Computed properties of Au2SiP2 (Cmcm)

Au2SiP2 was derived from Au2PbP2 (Cmcm) by replacing Pb by Si.

The geometry is from PBE (GPAW, 550 eV cutoff) under symmetry constraints. Values from the machine-learned potential PET-OMat-S and LDA (VASP) follow a separate relaxation.

Computing times, on virtual CPUs of a shared server
Method | k-points | One run
PBE (GPAW) | 11×11×3 | 1.8 min on 8 CPUs
LDA (VASP) | 11×11×3 | not given
r2SCAN (VASP) | 11×11×3 | not given
PET-OMat-S | n/a | under 1 s on 1 CPU
One run is the wall time to compute the 10-atom cell from scratch, at fixed geometry with those k-points, plus any analysis of its bands, orbitals and charges, which differs between methods.

A machine-learned potential finds that this structure, once disturbed, distorts and gains at least 122 meV per atom. The density of states is a broadened average over interpolated bands, and can be 20% or more from the value at the Fermi level itself. The formation energy's elemental references include orthorhombic P. The k-mesh alone can make changes of about 3% in the density of states, so its trend here is hardly resolved.

The crystal is orthorhombic (Cmcm). Its primitive cell in extended XYZ format, in Å:
10
Lattice="1.5781 -5.6768 0 1.5781 5.6768 0 0 0 11.2661" pbc="T T T"
P 1.578 -3.38 0.511
P 1.578 3.38 6.144
P 1.578 3.38 10.755
P 1.578 -3.38 5.122
Au 0 0 5.633
Au 1.578 -2.969 2.817
Au 0 0 0
Au 1.578 2.969 8.45
Si 1.578 -0.418 2.817
Si 1.578 0.418 8.45

At 0 K, PET-OMat-S finds it unstable, with imaginary vibration at the zone centre (down to 131i cm⁻¹). In PBE it is unstable against its elements.

Property | PBE | PET-OMat-S | LDA
Formation energy (eV/atom) | 0.138 | 0.123 | 0.119
Volume per atom (Å³) | 20.19 | 20.02 | 18.79
Density of states within 0.4 eV of E_F (states/eV per atom) | 0.34 | n/a | 0.31

It has no band gap in PBE.